Pd2AgGa (P4/mmm)

The starting structure is a calculated one from the Alexandria database (agm001133091).

The geometry is from r2SCAN (our DFT code, 500 eV cutoff) under symmetry constraints. Values from PBEsol (our DFT code) follow a separate relaxation.

Computing times, on virtual CPUs of a shared AMD EPYC server
Method | k-points | One run
r2SCAN (our DFT code) | 12×12×5 | 35 s on 1 CPU
PBEsol (our DFT code) | 12×12×5 | 26 s on 1 CPU
SCAN+rVV10 (VASP) | 12×12×5 | not given
r2SCAN+rVV10 (our DFT code) | 12×12×5 | 18 s on 1 CPU
HSE06 (our DFT code) | 10×10×4 | 56 s on 2 CPUs
RPA@r2SCAN (VASP) | n/a | not given
One run is the wall time to compute the 4-atom cell from scratch, at fixed geometry with those k-points, plus any analysis of its bands, orbitals and charges, which differs between methods. The RPA's time for a cell covers about twenty starts of its program, on the primitive cell and several k-meshes, which count as one run.

The plasma energy is the unscreened one, from the bands' slopes on the Fermi surface, which was sampled on a fine grid of its own, and not on the k-mesh. It is not the plasmon's energy, which is shifted by transitions between bands. Among metals that have been measured, Drude fits to optical data mostly come within 10% of such values for simple and noble metals. They are up to about 40% lower for transition metals and their compounds, and lower still for strongly correlated ones. The mean over directions is a root mean square. The resistivity is only the part that phonons cause in a perfect, ordered crystal, by the Boltzmann equation with harmonic phonons and no thermal expansion. In tests, half of 74 compounds measured 1.1 to 2 times r2SCAN's value, or 1.2 to 2.1 times PBEsol's, in part from their defects. A quarter measured more, carbides often several times as much, and a few about a third less than was computed. The mean over directions is the inverse of the mean conductivity, and is near a polycrystal's value.

data_Pd2AgGa
_symmetry_space_group_name_H-M 'P4/mmm'
_symmetry_Int_Tables_number 123
_cell_length_a 2.927
_cell_length_b 2.927
_cell_length_c 7.095
_cell_angle_alpha 90
_cell_angle_beta 90
_cell_angle_gamma 90
loop_
_atom_site_label
_atom_site_fract_x
_atom_site_fract_y
_atom_site_fract_z
Ga1 0.5 0.5 0.5
Pd1 0 0 0.2815
Ag1 0.5 0.5 0

Property | r2SCAN | PBEsol
Formation energy (eV/atom) | −0.458 | −0.459
Volume per atom (Å³) | 15.20 | 14.85
Resistivity from phonons at 300 K (mean over directions), in μΩ cm | 5.11 | 4.76
Drude plasma energy (mean over directions), in eV | 6.76 | 6.70

It has no band gap in r2SCAN. It has none in HSE06 either.

At 0 K, r2SCAN finds no imaginary vibration in a supercell of 128 atoms. The RPA's numerical error is about 5 meV per atom in a crystal with a clear gap and 15 in one without, or at times three times that, so it doesn't resolve smaller differences. In RPA@r2SCAN (VASP), at the r2SCAN geometry, this crystal's formation energy from the elements is −0.487 eV/atom.